Relaxed structures: LaRhGa5

In LaRhGa5, one Ga atom in 20 (12-fold site) was replaced by Zn or In. All runs used one cell of 28 atoms, in which the atoms and the lattice relaxed.

LaRhGa5 (P4/mmm), relaxed in r2SCAN:
{"group": "P4/mmm", "cell": {"a": 4.402, "c": 7.024}, "sites": [["Ga", "1c", 0.5, 0.5, 0], ["Ga", "4i", 0, 0.5, 0.3132], ["La", "1a", 0, 0, 0], ["Rh", "1b", 0, 0, 0.5]]}

LaRhGa5 (P4/mmm), relaxed in HSE06:
{"group": "P4/mmm", "cell": {"a": 4.395, "c": 7.037}, "sites": [["Ga", "1c", 0.5, 0.5, 0], ["Ga", "4i", 0, 0.5, 0.313], ["La", "1a", 0, 0, 0], ["Rh", "1b", 0, 0, 0.5]]}

LaRhGa5 (P4/mmm), relaxed in HSE12s:
{"group": "P4/mmm", "cell": {"a": 4.392, "c": 7.041}, "sites": [["Ga", "1c", 0.5, 0.5, 0], ["Ga", "4i", 0, 0.5, 0.3134], ["La", "1a", 0, 0, 0], ["Rh", "1b", 0, 0, 0.5]]}

Zn substituting for Ga (12-fold site) in LaRhGa5 (P4/mmm), 1 in 20, relaxed in r2SCAN:
{"group": "I4/mmm", "cell": {"a": 8.807, "c": 14.028}, "sites": [["Ga", "2a", 0, 0, 0], ["Ga", "4c", 0, 0.5, 0], ["Ga", "16n", 0, 0.2462, 0.3444], ["Ga", "16n", 0, 0.2519, 0.1572], ["La", "8h", 0.2485, 0.2485, 0], ["Rh", "8f", 0.25, 0.25, 0.25], ["Zn", "2b", 0, 0, 0.5]]}

Zn substituting for Ga (12-fold site) in LaRhGa5 (P4/mmm), 1 in 20, relaxed in PBEsol:
{"group": "I4/mmm", "cell": {"a": 8.731, "c": 13.912}, "sites": [["Ga", "2a", 0, 0, 0], ["Ga", "4c", 0, 0.5, 0], ["Ga", "16n", 0, 0.2464, 0.3457], ["Ga", "16n", 0, 0.2518, 0.1558], ["La", "8h", 0.2485, 0.2485, 0], ["Rh", "8f", 0.25, 0.25, 0.25], ["Zn", "2b", 0, 0, 0.5]]}

Zn substituting for Ga (12-fold site) in LaRhGa5 (P4/mmm), 1 in 20, relaxed in HSE06:
{"group": "I4/mmm", "cell": {"a": 8.796, "c": 14.062}, "sites": [["Ga", "2a", 0, 0, 0], ["Ga", "4c", 0, 0.5, 0], ["Ga", "16n", 0, 0.247, 0.3444], ["Ga", "16n", 0, 0.2516, 0.1572], ["La", "8h", 0.2482, 0.2482, 0], ["Rh", "8f", 0.25, 0.25, 0.25], ["Zn", "2b", 0, 0, 0.5]]}

Zn substituting for Ga (12-fold site) in LaRhGa5 (P4/mmm), 1 in 20, relaxed in HSE12s:
{"group": "I4/mmm", "cell": {"a": 8.789, "c": 14.076}, "sites": [["Ga", "2a", 0, 0, 0], ["Ga", "4c", 0, 0.5, 0], ["Ga", "16n", 0, 0.247, 0.3441], ["Ga", "16n", 0, 0.2516, 0.1574], ["La", "8h", 0.2482, 0.2482, 0], ["Rh", "8f", 0.25, 0.25, 0.25], ["Zn", "2b", 0, 0, 0.5]]}

In substituting for Ga (12-fold site) in LaRhGa5 (P4/mmm), 1 in 20, relaxed in r2SCAN:
{"group": "I4/mmm", "cell": {"a": 8.854, "c": 14.044}, "sites": [["Ga", "2a", 0, 0, 0], ["Ga", "4c", 0, 0.5, 0], ["Ga", "16n", 0, 0.2488, 0.1576], ["Ga", "16n", 0, 0.2549, 0.3436], ["In", "2b", 0, 0, 0.5], ["La", "8h", 0.2459, 0.2459, 0], ["Rh", "8f", 0.25, 0.25, 0.25]]}

In substituting for Ga (12-fold site) in LaRhGa5 (P4/mmm), 1 in 20, relaxed in PBEsol:
{"group": "I4/mmm", "cell": {"a": 8.779, "c": 13.923}, "sites": [["Ga", "2a", 0, 0, 0], ["Ga", "4c", 0, 0.5, 0], ["Ga", "16n", 0, 0.2486, 0.1563], ["Ga", "16n", 0, 0.255, 0.3447], ["In", "2b", 0, 0, 0.5], ["La", "8h", 0.2461, 0.2461, 0], ["Rh", "8f", 0.25, 0.25, 0.25]]}

In substituting for Ga (12-fold site) in LaRhGa5 (P4/mmm), 1 in 20, relaxed in HSE06:
{"group": "I4/mmm", "cell": {"a": 8.837, "c": 14.079}, "sites": [["Ga", "2a", 0, 0, 0], ["Ga", "4c", 0, 0.5, 0], ["Ga", "16n", 0, 0.2489, 0.1573], ["Ga", "16n", 0, 0.2543, 0.3436], ["In", "2b", 0, 0, 0.5], ["La", "8h", 0.2461, 0.2461, 0], ["Rh", "8f", 0.25, 0.25, 0.25]]}

In substituting for Ga (12-fold site) in LaRhGa5 (P4/mmm), 1 in 20, relaxed in HSE12s:
{"group": "I4/mmm", "cell": {"a": 8.831, "c": 14.087}, "sites": [["Ga", "2b", 0, 0, 0.5], ["Ga", "4c", 0, 0.5, 0], ["Ga", "16n", 0, 0.249, 0.3424], ["Ga", "16n", 0, 0.2543, 0.1566], ["In", "2a", 0, 0, 0], ["La", "8h", 0.2461, 0.2461, 0.5], ["Rh", "8f", 0.25, 0.25, 0.25]]}
